Relaxed structures: AlBNP

Hydrostatic pressure was applied to AlBNP. The atoms and the lattice relaxed at each pressure.

AlBNP (P3m1), relaxed in PBEsol (GPAW):
{"group": "P3m1", "cell": {"a": 3.159, "c": 5.31}, "sites": [["Al", "1b", "1/3", "2/3", 0.0474], ["B", "1a", 0, 0, 0.4533], ["N", "1a", 0, 0, 0.1535], ["P", "1b", "1/3", "2/3", 0.5958]]}

AlBNP (P3m1), relaxed in WC (Quantum ESPRESSO):
{"group": "P3m1", "cell": {"a": 3.156, "c": 5.312}, "sites": [["Al", "1b", "1/3", "2/3", 0.0471], ["B", "1a", 0, 0, 0.4537], ["N", "1a", 0, 0, 0.1534], ["P", "1b", "1/3", "2/3", 0.5958]]}

AlBNP (P3m1), at 2 GPa, relaxed in PBEsol (GPAW):
{"group": "P3m1", "cell": {"a": 3.147, "c": 5.289}, "sites": [["Al", "1b", "1/3", "2/3", 0.0471], ["B", "1a", 0, 0, 0.4535], ["N", "1a", 0, 0, 0.1533], ["P", "1b", "1/3", "2/3", 0.5961]]}

AlBNP (P3m1), at 2 GPa, relaxed in WC (Quantum ESPRESSO):
{"group": "P3m1", "cell": {"a": 3.144, "c": 5.292}, "sites": [["Al", "1b", "1/3", "2/3", 0.0468], ["B", "1a", 0, 0, 0.4538], ["N", "1a", 0, 0, 0.1532], ["P", "1b", "1/3", "2/3", 0.5962]]}

AlBNP (P3m1), at 4 GPa, relaxed in PBEsol (GPAW):
{"group": "P3m1", "cell": {"a": 3.136, "c": 5.27}, "sites": [["Al", "1b", "1/3", "2/3", 0.0469], ["B", "1a", 0, 0, 0.4536], ["N", "1a", 0, 0, 0.1531], ["P", "1b", "1/3", "2/3", 0.5965]]}

AlBNP (P3m1), at 4 GPa, relaxed in WC (Quantum ESPRESSO):
{"group": "P3m1", "cell": {"a": 3.133, "c": 5.273}, "sites": [["Al", "1b", "1/3", "2/3", 0.0465], ["B", "1a", 0, 0, 0.454], ["N", "1a", 0, 0, 0.1529], ["P", "1b", "1/3", "2/3", 0.5965]]}

AlBNP (P3m1), at 8 GPa, relaxed in PBEsol (GPAW):
{"group": "P3m1", "cell": {"a": 3.114, "c": 5.235}, "sites": [["Al", "1b", "1/3", "2/3", 0.0464], ["B", "1a", 0, 0, 0.4538], ["N", "1a", 0, 0, 0.1527], ["P", "1b", "1/3", "2/3", 0.5971]]}

AlBNP (P3m1), at 8 GPa, relaxed in WC (Quantum ESPRESSO):
{"group": "P3m1", "cell": {"a": 3.111, "c": 5.237}, "sites": [["Al", "1b", "1/3", "2/3", 0.0461], ["B", "1a", 0, 0, 0.4542], ["N", "1a", 0, 0, 0.1526], ["P", "1b", "1/3", "2/3", 0.5971]]}
